Relaxed structures: HfSc2PdCu2Zn3

Biaxial strain was applied to HfSc2PdCu2Zn3 in the (001) plane. Positive strain is tensile. Indices refer to the conventional cell of the ordered crystal (Amm2). On the hexagonal axes of the simpler crystal in which Sc and Hf aren't told apart, (001) is of the type {11-20}. The atoms and the rest of the lattice relaxed, so that the only stress is the imposed one.

HfSc2PdCu2Zn3 (Amm2), relaxed in r2SCAN (VASP):
{"group": "Amm2", "cell": {"a": 3.389, "b": 12.248, "c": 7.072}, "sites": [["Cu", "4e", 0.5, 0.1655, 0.5018], ["Hf", "2a", 0, 0, 0.602], ["Pd", "2a", 0, 0, 0.001], ["Sc", "4d", 0, 0.1977, 0.1973], ["Zn", "2b", 0.5, 0, 0.2798], ["Zn", "4e", 0.5, 0.1389, 0.8595]]}

HfSc2PdCu2Zn3 (Amm2), -1.5% biaxial strain in the (001) plane, relaxed in r2SCAN (VASP):
{"group": "Amm2", "cell": {"a": 3.35, "b": 12.047, "c": 7.185}, "sites": [["Cu", "4e", 0.5, 0.1668, 0.5017], ["Hf", "2a", 0, 0, 0.6024], ["Pd", "2a", 0, 0, 0.004], ["Sc", "4d", 0, 0.1969, 0.1967], ["Zn", "2b", 0.5, 0, 0.2834], ["Zn", "4e", 0.5, 0.1382, 0.8567]]}

HfSc2PdCu2Zn3 (Amm2), -1.5% biaxial strain in the (001) plane, relaxed in PBEsol (VASP):
{"group": "Amm2", "cell": {"a": 3.262, "b": 12.064, "c": 7.178}, "sites": [["Cu", "4e", 0.5, 0.1669, 0.5015], ["Hf", "2a", 0, 0, 0.6068], ["Pd", "2a", 0, 0, 0.0026], ["Sc", "4d", 0, 0.1951, 0.195], ["Zn", "2b", 0.5, 0, 0.2854], ["Zn", "4e", 0.5, 0.1407, 0.8561]]}

HfSc2PdCu2Zn3 (Amm2), -0.75% biaxial strain in the (001) plane, relaxed in r2SCAN (VASP):
{"group": "Amm2", "cell": {"a": 3.375, "b": 12.138, "c": 7.119}, "sites": [["Cu", "4e", 0.5, 0.166, 0.5018], ["Hf", "2a", 0, 0, 0.6021], ["Pd", "2a", 0, 0, 0.0022], ["Sc", "4d", 0, 0.1975, 0.197], ["Zn", "2b", 0.5, 0, 0.2811], ["Zn", "4e", 0.5, 0.1386, 0.8585]]}

HfSc2PdCu2Zn3 (Amm2), -0.75% biaxial strain in the (001) plane, relaxed in PBEsol (VASP):
{"group": "Amm2", "cell": {"a": 3.287, "b": 12.156, "c": 7.119}, "sites": [["Cu", "4e", 0.5, 0.1664, 0.5016], ["Hf", "2a", 0, 0, 0.606], ["Pd", "2a", 0, 0, 0.0013], ["Sc", "4d", 0, 0.1954, 0.1956], ["Zn", "2b", 0.5, 0, 0.2838], ["Zn", "4e", 0.5, 0.1408, 0.8573]]}

HfSc2PdCu2Zn3 (Amm2), +0.75% biaxial strain in the (001) plane, relaxed in r2SCAN (VASP):
{"group": "Amm2", "cell": {"a": 3.426, "b": 12.322, "c": 6.998}, "sites": [["Cu", "4e", 0.5, 0.1648, 0.5017], ["Hf", "2a", 0, 0, 0.6009], ["Pd", "2a", 0, 0, 0.9999], ["Sc", "4d", 0, 0.1989, 0.198], ["Zn", "2b", 0.5, 0, 0.2772], ["Zn", "4e", 0.5, 0.1385, 0.8613]]}

HfSc2PdCu2Zn3 (Amm2), +0.75% biaxial strain in the (001) plane, relaxed in PBEsol (VASP):
{"group": "Amm2", "cell": {"a": 3.337, "b": 12.34, "c": 7.011}, "sites": [["Cu", "4e", 0.5, 0.1655, 0.5017], ["Hf", "2a", 0, 0, 0.6046], ["Pd", "2a", 0, 0, 0.9991], ["Sc", "4d", 0, 0.1962, 0.1966], ["Zn", "2b", 0.5, 0, 0.2805], ["Zn", "4e", 0.5, 0.1408, 0.8597]]}

HfSc2PdCu2Zn3 (Amm2), +1.5% biaxial strain in the (001) plane, relaxed in r2SCAN (VASP):
{"group": "Amm2", "cell": {"a": 3.452, "b": 12.413, "c": 6.941}, "sites": [["Cu", "4e", 0.5, 0.1641, 0.5016], ["Hf", "2a", 0, 0, 0.6002], ["Pd", "2a", 0, 0, 0.9986], ["Sc", "4d", 0, 0.1997, 0.1986], ["Zn", "2b", 0.5, 0, 0.2751], ["Zn", "4e", 0.5, 0.1383, 0.8628]]}

HfSc2PdCu2Zn3 (Amm2), +1.5% biaxial strain in the (001) plane, relaxed in PBEsol (VASP):
{"group": "Amm2", "cell": {"a": 3.362, "b": 12.431, "c": 6.959}, "sites": [["Cu", "4e", 0.5, 0.165, 0.5016], ["Hf", "2a", 0, 0, 0.6039], ["Pd", "2a", 0, 0, 0.9981], ["Sc", "4d", 0, 0.1968, 0.1971], ["Zn", "2b", 0.5, 0, 0.2788], ["Zn", "4e", 0.5, 0.1407, 0.8609]]}

HfSc2PdCu2Zn3 (Amm2), +1.5% biaxial strain in the (001) plane, other dimensions held, relaxed in r2SCAN (VASP):
{"group": "Amm2", "cell": {"a": 3.452, "b": 12.413, "c": 7.06}, "sites": [["Cu", "4e", 0.5, 0.1644, 0.502], ["Hf", "2a", 0, 0, 0.6011], ["Pd", "2a", 0, 0, 0.9995], ["Sc", "4d", 0, 0.1988, 0.1979], ["Zn", "2b", 0.5, 0, 0.2771], ["Zn", "4e", 0.5, 0.1382, 0.8613]]}

HfSc2PdCu2Zn3 (Amm2), +1.5% biaxial strain in the (001) plane, other dimensions held, relaxed in PBEsol (VASP):
{"group": "Amm2", "cell": {"a": 3.362, "b": 12.431, "c": 7.063}, "sites": [["Cu", "4e", 0.5, 0.1651, 0.5019], ["Hf", "2a", 0, 0, 0.6048], ["Pd", "2a", 0, 0, 0.9988], ["Sc", "4d", 0, 0.1963, 0.1965], ["Zn", "2b", 0.5, 0, 0.2803], ["Zn", "4e", 0.5, 0.1405, 0.8597]]}
